Relaxed structures: HfSe3

The amount of Na in HfSe3 was varied, by putting it in place of one Hf atom in cells of 32 and 16 atoms. In each cell the atoms and the lattice relaxed.

Na substituting for Hf in HfSe3 (P21/m), 12.5% Na, relaxed in r2SCAN+D3(BJ):
32
Lattice="-5.4174 7.419 0.0095 -5.4174 -7.419 0.0095 4.1812 0 9.6006" pbc="T T T"
Se -5.857 -2.38 1.541
Se -3.55 -2.333 1.457
Se -8.968 0.479 1.467
Se -0.44 0.526 1.531
Se -5.867 1.044 1.746
Se -3.555 1.056 1.687
Se -5.867 4.52 1.746
Se -3.555 4.508 1.687
Na -4.654 -4.637 3.148
Hf -4.681 -0.942 3.433
Hf 0.736 -0.913 3.424
Hf -4.683 2.782 3.53
Se -7.393 -0.925 4.34
Se -1.976 -0.929 4.33
Se -2.032 2.782 4.331
Se -1.913 -4.637 4.355
Se -4.673 -2.75 5.347
Se 0.744 0.895 5.338
Se -4.679 0.905 5.405
Se -4.679 4.659 5.405
Hf -1.994 -6.485 6.317
Hf -1.994 -2.788 6.317
Hf -1.95 0.942 6.299
Hf -1.95 4.623 6.299
Se -3.153 -4.637 7.949
Se -6.183 -0.956 7.883
Se -3.12 -0.93 7.95
Se -0.765 -0.899 7.874
Se 2.297 -0.925 7.94
Se -0.766 2.782 7.907
Se -0.799 -4.637 7.956
Se -3.121 2.782 7.966

Na substituting for Hf in HfSe3 (P21/m), 12.5% Na, relaxed in rVV10:
32
Lattice="-5.4637 7.5647 0.2843 -5.4637 -7.5647 0.2843 3.7297 0 9.4124" pbc="T T T"
Se -3.986 -2.468 1.588
Se -0.869 0.685 1.571
Se -6.333 -2.576 1.855
Se -9.449 0.577 1.872
Se -3.968 1.04 1.873
Se -3.968 4.634 1.873
Se -6.356 1.024 2.068
Se -6.356 4.649 2.068
Hf 0.419 -0.944 3.318
Na -4.986 -4.728 3.468
Hf -5.044 -0.947 3.602
Hf -5.042 2.837 3.71
Se -2.266 -0.947 4.431
Se -2.307 2.837 4.43
Se -2.209 -4.728 4.462
Se -7.729 -0.944 4.716
Se 0.535 0.868 5.335
Se -4.929 -2.759 5.62
Se -4.933 0.926 5.641
Se -4.933 4.747 5.641
Hf -2.138 0.972 6.417
Hf -2.138 4.702 6.417
Hf -2.174 -2.841 6.456
Hf -7.638 0.949 6.741
Se -0.813 -0.914 7.94
Se 2.221 -0.937 7.893
Se -0.869 -4.728 8.022
Se -0.842 2.837 7.97
Se -3.287 -4.728 8.142
Se -6.277 -0.977 8.225
Se -3.242 -0.955 8.177
Se -3.257 2.837 8.157

Na substituting for Hf in HfSe3 (P21/m), 25% Na, relaxed in r2SCAN+D3(BJ):
16
Lattice="-5.4686 3.7031 -0.0104 5.4686 3.7031 0.0104 1.2329 3.7031 -9.7638" pbc="T T T"
Se -2.381 7.912 -8.262
Se 3.088 8.752 -8.252
Se 0.833 4.287 -8.105
Se 0.833 8.674 -8.105
Na 2.016 6.48 -6.431
Hf -3.478 6.48 -6.125
Se -0.809 6.48 -5.339
Se 4.779 6.48 -5.32
Se -3.479 4.627 -4.257
Se 1.989 4.63 -4.246
Hf -0.753 4.629 -3.373
Hf 4.715 4.629 -3.363
Se 0.431 6.48 -1.769
Se -1.909 2.777 -1.712
Se 0.442 2.777 -1.74
Se -1.92 6.48 -1.722

Na substituting for Hf in HfSe3 (P21/m), 25% Na, relaxed in rVV10:
16
Lattice="-5.5346 3.7536 -0.0296 5.5346 3.7536 0.0296 1.2136 3.7536 -9.8288" pbc="T T T"
Se -2.435 8.047 -8.385
Se 3.1 8.845 -8.355
Se 0.791 4.358 -8.148
Se 0.791 8.78 -8.148
Na 2.05 6.569 -6.483
Hf -3.524 6.569 -6.202
Se -0.824 6.569 -5.392
Se 4.821 6.569 -5.339
Se -3.532 4.691 -4.297
Se 2.003 4.693 -4.267
Hf -0.778 4.692 -3.377
Hf 4.757 4.691 -3.347
Se 0.443 6.569 -1.773
Se -1.966 2.815 -1.7
Se 0.451 2.815 -1.737
Se -1.975 6.569 -1.709
